Relaxed structures: Y2FePt3Ge4

One point defect at a time was put into Y2FePt3Ge4: Fe-on-Ge antisite (site 3 of 3); Y-on-Pt antisite (4-fold site). The perfect cell has 30 atoms. Its lattice was held, and the atoms relaxed.

Y2FePt3Ge4 (P-4m2), relaxed in PBEsol:
{"group": "P-4m2", "cell": {"a": 4.076, "c": 10.509}, "sites": [["Fe", "1a", 0, 0, 0], ["Ge", "1c", 0.5, 0.5, 0.5], ["Ge", "1d", 0, 0, 0.5], ["Ge", "2g", 0, 0.5, 0.1269], ["Pt", "1b", 0.5, 0.5, 0], ["Pt", "2g", 0, 0.5, 0.3584], ["Y", "2g", 0, 0.5, 0.7606]]}

A neutral Fe-on-Ge antisite (site 3 of 3) in Y2FePt3Ge4 (P-4m2), 30-atom cell, spin-polarized, relaxed in PBEsol (doubtful):
30
Lattice="4.0758 4.0758 0 -8.1516 4.0758 0 0 0 10.5091" pbc="T T T"
Fe -4.076 4.076 0.009
Pt -2.038 6.114 0.005
Ge -6.093 4.085 1.334
Ge -2.058 4.067 1.334
Ge 2.038 4.076 1.356
Y -4.078 2.043 2.51
Y 0 2.038 2.511
Y -4.074 6.109 2.51
Pt -6.119 4.072 3.764
Pt -2.032 4.08 3.764
Pt 2.038 4.076 3.782
Ge -2.035 2.045 5.248
Ge -6.117 6.107 5.248
Ge -8.147 4.074 5.254
Ge -4.076 4.076 5.25
Ge -0.004 4.077 5.254
Ge -2.038 6.114 5.262
Pt -4.069 2.04 6.746
Pt -4.082 6.112 6.746
Pt 0 2.038 6.755
Y -6.139 4.098 8.016
Y -2.013 4.053 8.016
Y 2.038 4.076 8.001
Ge -4.066 2.045 9.189
Fe 0 2.038 9.156
Ge -4.085 6.107 9.189
Fe -0.013 0.073 10.467
Pt -2.003 2.025 10.5
Pt 2.003 2.051 10.5
Fe 0.013 4.003 10.467

A neutral Fe-on-Ge antisite (site 3 of 3) in Y2FePt3Ge4 (P-4m2), 30-atom cell, spin-polarized, relaxed in r2SCAN (doubtful):
30
Lattice="4.1225 4.1225 0 -8.2451 4.1225 0 0 0 10.4383" pbc="T T T"
Pt -2.061 6.184 0.002
Ge -6.159 4.126 1.374
Ge -2.086 4.119 1.374
Ge 2.061 4.123 1.379
Y 0 2.061 2.548
Y -4.13 2.067 2.552
Y -4.115 6.178 2.552
Pt -6.206 4.134 3.8
Pt -2.039 4.111 3.8
Pt 2.061 4.123 3.809
Ge -0.005 0.011 5.235
Ge -2.053 2.06 5.226
Ge 2.053 2.062 5.226
Ge -4.123 4.123 5.193
Ge 0.005 4.112 5.235
Ge -2.061 6.184 5.197
Pt -4.127 2.066 6.613
Pt -4.118 6.179 6.613
Pt 0 2.061 6.682
Y -6.191 4.118 7.9
Y -2.054 4.127 7.9
Y 2.061 4.123 7.913
Ge -4.131 2.083 9.048
Ge -4.114 6.162 9.048
Fe 0 2.061 9.104
Fe 0.017 0.061 10.419
Pt -2.072 2.05 10.429
Pt 2.072 2.072 10.429
Fe -4.123 4.123 10.431
Fe -0.017 4.061 10.419

A neutral Y-on-Pt antisite (4-fold site) in Y2FePt3Ge4 (P-4m2), 30-atom cell, spin-polarized, relaxed in PBEsol:
{"group": "C222", "cell": {"a": 5.764, "b": 17.292, "c": 10.509}, "sites": [["Fe", "2a", 0, 0, 0], ["Fe", "4g", 0, 0.3376, 0], ["Ge", "2c", 0, 0.5, 0.5], ["Ge", "2d", 0, 0, 0.5], ["Ge", "4h", 0, 0.1719, 0.5], ["Ge", "4h", 0, 0.3284, 0.5], ["Ge", "4k", 0.25, 0.25, 0.121], ["Ge", "8l", 0.2346, 0.0876, 0.8547], ["Pt", "4g", 0, 0.1623, 0], ["Pt", "4k", 0.25, 0.25, 0.3523], ["Pt", "8l", 0.2491, 0.0858, 0.6273], ["Y", "2b", 0, 0.5, 0], ["Y", "4k", 0.25, 0.25, 0.765], ["Y", "8l", 0.249, 0.4145, 0.2582]]}

A neutral Y-on-Pt antisite (4-fold site) in Y2FePt3Ge4 (P-4m2), 30-atom cell, spin-polarized, relaxed in r2SCAN (doubtful):
{"group": "C222", "cell": {"a": 5.83, "b": 17.49, "c": 10.438}, "sites": [["Fe", "2a", 0, 0, 0], ["Fe", "4g", 0, 0.3335, 0], ["Ge", "2c", 0, 0.5, 0.5], ["Ge", "2d", 0, 0, 0.5], ["Ge", "4h", 0, 0.1733, 0.5], ["Ge", "4h", 0, 0.3276, 0.5], ["Ge", "4k", 0.25, 0.25, 0.1247], ["Ge", "8l", 0.2373, 0.0875, 0.8499], ["Pt", "4g", 0, 0.161, 0], ["Pt", "4k", 0.25, 0.25, 0.3558], ["Pt", "8l", 0.2482, 0.0867, 0.6204], ["Y", "2b", 0, 0.5, 0], ["Y", "4k", 0.25, 0.25, 0.7586], ["Y", "8l", 0.2499, 0.4157, 0.2647]]}
